Relaxed structures: TiPt2NiSi4

Biaxial strain was applied to TiPt2NiSi4 in the (010) plane. Positive strain is tensile. Indices refer to the conventional cell of the ordered crystal (Pm). The atoms and the rest of the lattice relaxed, so that the only stress is the imposed one.

TiPt2NiSi4 (Pm), +0.8% biaxial strain in the (010) plane, relaxed in PBE (GPAW):
{"group": "Pm", "cell": {"a": 5.571, "b": 3.467, "c": 6.186, "beta": 90.19}, "sites": [["Ni", "1a", 0.5016, 0, 0.6796], ["Pt", "1a", 0.0093, 0, 0.807], ["Pt", "1b", 0.004, 0.5, 0.2069], ["Si", "1a", 0.1708, 0, 0.438], ["Si", "1a", 0.6679, 0, 0.0528], ["Si", "1b", 0.3453, 0.5, 0.9152], ["Si", "1b", 0.8092, 0.5, 0.5914], ["Ti", "1b", 0.4918, 0.5, 0.3091]]}

TiPt2NiSi4 (Pm), +1.6% biaxial strain in the (010) plane, relaxed in PBE (GPAW):
{"group": "Pm", "cell": {"a": 5.615, "b": 3.428, "c": 6.235, "beta": 90.19}, "sites": [["Ni", "1a", 0.501, 0, 0.68], ["Pt", "1a", 0.0085, 0, 0.8066], ["Pt", "1b", 0.0048, 0.5, 0.2072], ["Si", "1a", 0.1713, 0, 0.4405], ["Si", "1a", 0.6681, 0, 0.0509], ["Si", "1b", 0.3455, 0.5, 0.9173], ["Si", "1b", 0.8083, 0.5, 0.5892], ["Ti", "1b", 0.4925, 0.5, 0.3082]]}

TiPt2NiSi4 (Pm), +2.4% biaxial strain in the (010) plane, relaxed in PBE (GPAW):
{"group": "Pm", "cell": {"a": 5.659, "b": 3.379, "c": 6.284, "beta": 90.19}, "sites": [["Ni", "1a", 0.5004, 0, 0.6806], ["Pt", "1a", 0.0077, 0, 0.806], ["Pt", "1b", 0.0054, 0.5, 0.2072], ["Si", "1a", 0.1719, 0, 0.4432], ["Si", "1a", 0.6687, 0, 0.0489], ["Si", "1b", 0.3457, 0.5, 0.9194], ["Si", "1b", 0.8071, 0.5, 0.5868], ["Ti", "1b", 0.4931, 0.5, 0.3078]]}

TiPt2NiSi4 (Pm), +2.4% biaxial strain in the (010) plane, other dimensions held, relaxed in PBE (GPAW):
{"group": "Pm", "cell": {"a": 5.659, "b": 3.507, "c": 6.284, "beta": 90.19}, "sites": [["Ni", "1a", 0.4979, 0, 0.682], ["Pt", "1a", 0.0066, 0, 0.8031], ["Pt", "1b", 0.0076, 0.5, 0.2098], ["Si", "1a", 0.1721, 0, 0.4381], ["Si", "1a", 0.671, 0, 0.0519], ["Si", "1b", 0.3427, 0.5, 0.9166], ["Si", "1b", 0.808, 0.5, 0.5914], ["Ti", "1b", 0.4942, 0.5, 0.3071]]}
